Relaxed structures: TaMoS4

Biaxial strain was applied to TaMoS4 in the (0001) plane. Positive strain is tensile. The atoms and the rest of the lattice relaxed, so that the only stress is the imposed one.

TaMoS4 (P-6m2), -0.5% biaxial strain in the (0001) plane, relaxed in PBE+D3(BJ):
{"group": "P-6m2", "cell": {"a": 3.212, "c": 12.022}, "sites": [["Mo", "1b", 0, 0, 0.5], ["S", "2g", 0, 0, 0.1328], ["S", "2h", "1/3", "2/3", 0.3717], ["Ta", "1c", "1/3", "2/3", 0]]}

TaMoS4 (P-6m2), +0.5% biaxial strain in the (0001) plane, relaxed in PBE+D3(BJ):
{"group": "P-6m2", "cell": {"a": 3.244, "c": 11.993}, "sites": [["Mo", "1b", 0, 0, 0.5], ["S", "2g", 0, 0, 0.1322], ["S", "2h", "1/3", "2/3", 0.3722], ["Ta", "1c", "1/3", "2/3", 0]]}

TaMoS4 (P-6m2), +1% biaxial strain in the (0001) plane, other dimensions held, relaxed in PBE+D3(BJ):
{"group": "P-6m2", "cell": {"a": 3.26, "c": 12.008}, "sites": [["Mo", "1b", 0, 0, 0.5], ["S", "2g", 0, 0, 0.1316], ["S", "2h", "1/3", "2/3", 0.3728], ["Ta", "1c", "1/3", "2/3", 0]]}
